Relaxed structures: Pu2O3

Films of Pu2O3 were cut with (0001) or (10-11) faces. Each has the bulk's composition, and bare surfaces. The in-plane lattice was held at the bulk's, and all atoms relaxed.

Pu2O3 (P-3m1), spin-polarized, relaxed in PBEsol:
{"group": "P-3m1", "cell": {"a": 3.723, "c": 5.834}, "sites": [["O", "1a", 0, 0, 0], ["O", "2d", "1/3", "2/3", 0.6419], ["Pu", "2d", "1/3", "2/3", 0.2415]]}

The (0001) surface of Pu2O3 (P-3m1), 11.7 Å film, spin-polarized, relaxed in PBEsol:
10
Lattice="3.7233 0 0 -1.8617 3.2245 0 0 0 23.012" pbc="T T F"
O 1.862 1.075 6.499
Pu 0 2.15 7.184
O 0 0 8.594
Pu 1.862 1.075 10.003
O 0 2.15 10.677
O 1.862 1.075 12.335
Pu 0 2.15 13.009
O 0 0 14.418
Pu 1.862 1.075 15.828
O 0 2.15 16.513

The (10-11) surface of Pu2O3 (P-3m1), 8.5 Å film, spin-polarized, relaxed in PBEsol:
15
Lattice="3.7233 0 0 -1.8617 6.6654 0 0 0 21.044" pbc="T T F"
Pu 0 6.548 6.733
O 0 4.404 7.314
O 1.862 6.282 7.744
O 1.862 1.657 8.181
Pu 1.862 3.992 8.481
Pu 0 1.068 9.565
O 1.862 5.462 10.21
O 0 3.12 10.522
O 1.862 0.778 10.834
Pu 0 5.172 11.479
Pu 1.862 2.248 12.563
O 1.862 4.582 12.863
O 0 6.623 13.3
O 0 1.836 13.73
Pu 1.862 6.357 14.311
